Tetragonal Cs2NiF4 from first principles

The starting structure is that of K2CuF4 (I41/acd), with Cu replaced by Ni, and K replaced by Cs.

VASP relaxed the atoms and the lattice in PBE+U, with PBE PAW potentials (F, Ni_pv, Cs_sv), a 520 eV cutoff, Gaussian smearing of 0.05 eV, U = 6.2 eV on Ni d and 4×4×4 k-points along the computed cell's own vectors. r2SCAN was run once at that geometry, with no U, from the same starting spins. The spins are collinear and spin–orbit coupling is left out, so no moment has an orbital part. An atom's moment is the part within a sphere round it, so the atoms' moments needn't add up to the cell's. In a test, such moments on V to Ni lay typically 0.2 to 0.4 μB from measured ordered moments. In a test, a search of spin orders like the one below ended with antiparallel spins for three in four known antiferromagnets, and with parallel ones for seven in eight ferromagnets.

Computing times, on virtual CPUs of a shared Intel Xeon server
Method | k-points | Work | Runs | Total CPU time
PBE+U (VASP) | 4×4×4 | 1 cell of 28 atoms, relaxed | 6 | 6.7 h
r2SCAN (VASP) | 4×4×4 | 1 cell of 28 atoms, fixed geometry | 1 | 2.5 h
A total includes any relaxation, mostly from another method's geometry, and further runs for band edges, spin states, other properties or references, whose cells and meshes can differ.

The PBE+U formation energy is against the pure elements, each relaxed by the same method but with no U on Ni. It includes the fitted corrections of Wang et al. (2021) that the Materials Project uses: −0.462 eV for each F and −2.541 eV for each Ni. In a test on known compounds, such values lay typically 0.05 eV per atom from measured enthalpies, and over 0.18 in one case of ten. It doesn't show whether the crystal is stable against other compounds.

The crystal is tetragonal (I4/mmm). Its 28-atom cell in fractional coordinates:
a, b, c = 6.036, 6.036, 15.421 Å; α, β, γ = 101.29°, 78.71°, 90°
F 0 0 0.5
F 0.5 0 0.5
F 0 0.5 0.5
F 0.5 0.5 0.5
F 0.25 0.25 0
F 0.75 0.25 0
F 0.25 0.75 0
F 0.75 0.75 0
F 0.3176 0.6824 0.3647
F 0.6824 0.3176 0.6353
F 0.1824 0.8176 0.6353
F 0.8176 0.1824 0.3647
F 0.9324 0.5676 0.1353
F 0.5676 0.9324 0.8647
F 0.0676 0.4324 0.8647
F 0.4324 0.0676 0.1353
Ni 0.25 0.75 0.5
Ni 0.75 0.25 0.5
Ni 0.5 0 0
Ni 0 0.5 0
Cs 0.4264 0.5736 0.1472
Cs 0.5736 0.4264 0.8528
Cs 0.0736 0.9264 0.8528
Cs 0.9264 0.0736 0.1472
Cs 0.3236 0.1764 0.3528
Cs 0.1764 0.3236 0.6472
Cs 0.6764 0.8236 0.6472
Cs 0.8236 0.6764 0.3528

Spin moments in μB, in the same order of atoms:
PBE+U: 0.00 0.00 0.00 0.00 0.00 0.00 0.00 0.00 0.02 −0.02 0.02 −0.02 −0.02 0.02 −0.02 0.02 1.83 −1.83 1.83 −1.83 0.00 0.00 0.00 0.00 0.00 0.00 0.00 0.00
r2SCAN: 0.00 0.00 0.00 0.00 0.00 0.00 0.00 0.00 0.03 −0.03 0.03 −0.03 −0.03 0.03 −0.03 0.03 1.74 −1.74 1.74 −1.74 0.00 0.00 0.00 0.00 0.00 0.00 0.00 0.00

Property | Method and value
Net spin moment of the 28-atom cell | PBE+U gives 0.00 μB, r2SCAN gives 0.00 μB
Formation energy | PBE+U gives −2.710 eV/atom
Volume | PBE+U gives 19.28 Å³ per atom

In PBE+U the state given has antiparallel spins that cancel, and a gap at the computed k-points. Its spins started with sizes of 3 μB on Ni. The crystal was first relaxed from a start with parallel spins, and two other patterns of signs were then tried at that geometry. The lower lay 23 meV per atom of Ni below the first state, so it was relaxed in its turn and is the one given. The first had parallel spins, with a net moment of 8.00 μB for this cell. An order that wasn't tried may lie lower. The relaxation kept the symmetry of the atoms and their starting spins. Any distortions of under 0.02 Å were then averaged out. The crystal started in the space group I41/acd and ended in I4/mmm. That change may belong to this one state at 0 K, and need not be seen in a sample.